Relaxed structures: La3Rh4Ge4

Biaxial strain was applied to La3Rh4Ge4 in the (001) plane. Positive strain is tensile. The atoms and the rest of the lattice relaxed, so that the only stress is the imposed one.

La3Rh4Ge4 (Immm), -3% biaxial strain in the (001) plane, relaxed in r2SCAN (VASP):
{"group": "Immm", "cell": {"a": 4.067, "b": 4.118, "c": 26.139}, "sites": [["Ge", "4i", 0, 0, 0.4517], ["Ge", "4j", 0, 0.5, 0.3013], ["La", "2a", 0, 0, 0], ["La", "4j", 0, 0.5, 0.1424], ["Rh", "4i", 0, 0, 0.25], ["Rh", "4j", 0, 0.5, 0.398]]}

La3Rh4Ge4 (Immm), -3% biaxial strain in the (001) plane, relaxed in PBEsol (VASP):
{"group": "Immm", "cell": {"a": 4.005, "b": 4.094, "c": 25.976}, "sites": [["Ge", "4i", 0, 0, 0.4518], ["Ge", "4j", 0, 0.5, 0.3021], ["La", "2a", 0, 0, 0], ["La", "4j", 0, 0.5, 0.1427], ["Rh", "4i", 0, 0, 0.2504], ["Rh", "4j", 0, 0.5, 0.3987]]}

La3Rh4Ge4 (Immm), -1.5% biaxial strain in the (001) plane, relaxed in r2SCAN (VASP):
{"group": "Immm", "cell": {"a": 4.13, "b": 4.181, "c": 25.73}, "sites": [["Ge", "4i", 0, 0, 0.4512], ["Ge", "4j", 0, 0.5, 0.3012], ["La", "2a", 0, 0, 0], ["La", "4j", 0, 0.5, 0.1433], ["Rh", "4i", 0, 0, 0.25], ["Rh", "4j", 0, 0.5, 0.3987]]}

La3Rh4Ge4 (Immm), -1.5% biaxial strain in the (001) plane, relaxed in PBEsol (VASP):
{"group": "Immm", "cell": {"a": 4.067, "b": 4.157, "c": 25.566}, "sites": [["Ge", "4i", 0, 0, 0.4513], ["Ge", "4j", 0, 0.5, 0.302], ["La", "2a", 0, 0, 0], ["La", "4j", 0, 0.5, 0.1436], ["Rh", "4i", 0, 0, 0.2503], ["Rh", "4j", 0, 0.5, 0.3994]]}

La3Rh4Ge4 (Immm), +1.5% biaxial strain in the (001) plane, relaxed in r2SCAN (VASP):
{"group": "Immm", "cell": {"a": 4.255, "b": 4.309, "c": 24.987}, "sites": [["Ge", "4i", 0, 0, 0.4499], ["Ge", "4j", 0, 0.5, 0.301], ["La", "2a", 0, 0, 0], ["La", "4j", 0, 0.5, 0.1449], ["Rh", "4i", 0, 0, 0.2496], ["Rh", "4j", 0, 0.5, 0.3998]]}

La3Rh4Ge4 (Immm), +1.5% biaxial strain in the (001) plane, relaxed in PBEsol (VASP):
{"group": "Immm", "cell": {"a": 4.19, "b": 4.284, "c": 24.81}, "sites": [["Ge", "4i", 0, 0, 0.45], ["Ge", "4j", 0, 0.5, 0.3017], ["La", "2a", 0, 0, 0], ["La", "4j", 0, 0.5, 0.1452], ["Rh", "4i", 0, 0, 0.25], ["Rh", "4j", 0, 0.5, 0.4006]]}

La3Rh4Ge4 (Immm), +3% biaxial strain in the (001) plane, relaxed in r2SCAN (VASP):
{"group": "Immm", "cell": {"a": 4.318, "b": 4.373, "c": 24.628}, "sites": [["Ge", "4i", 0, 0, 0.4492], ["Ge", "4j", 0, 0.5, 0.301], ["La", "2a", 0, 0, 0], ["La", "4j", 0, 0.5, 0.1459], ["Rh", "4i", 0, 0, 0.2493], ["Rh", "4j", 0, 0.5, 0.4005]]}

La3Rh4Ge4 (Immm), +3% biaxial strain in the (001) plane, relaxed in PBEsol (VASP):
{"group": "Immm", "cell": {"a": 4.252, "b": 4.347, "c": 24.454}, "sites": [["Ge", "4i", 0, 0, 0.4494], ["Ge", "4j", 0, 0.5, 0.3018], ["La", "2a", 0, 0, 0], ["La", "4j", 0, 0.5, 0.1462], ["Rh", "4i", 0, 0, 0.2497], ["Rh", "4j", 0, 0.5, 0.4014]]}

La3Rh4Ge4 (Immm), +3% biaxial strain in the (001) plane, other dimensions held, relaxed in r2SCAN (VASP):
{"group": "Immm", "cell": {"a": 4.318, "b": 4.373, "c": 25.347}, "sites": [["Ge", "4i", 0, 0, 0.4494], ["Ge", "4j", 0, 0.5, 0.3005], ["La", "2a", 0, 0, 0], ["La", "4j", 0, 0.5, 0.1451], ["Rh", "4i", 0, 0, 0.2496], ["Rh", "4j", 0, 0.5, 0.3992]]}

La3Rh4Ge4 (Immm), +3% biaxial strain in the (001) plane, other dimensions held, relaxed in PBEsol (VASP):
{"group": "Immm", "cell": {"a": 4.252, "b": 4.347, "c": 25.173}, "sites": [["Ge", "4i", 0, 0, 0.4496], ["Ge", "4j", 0, 0.5, 0.3012], ["La", "2a", 0, 0, 0], ["La", "4j", 0, 0.5, 0.1455], ["Rh", "4i", 0, 0, 0.2499], ["Rh", "4j", 0, 0.5, 0.4002]]}
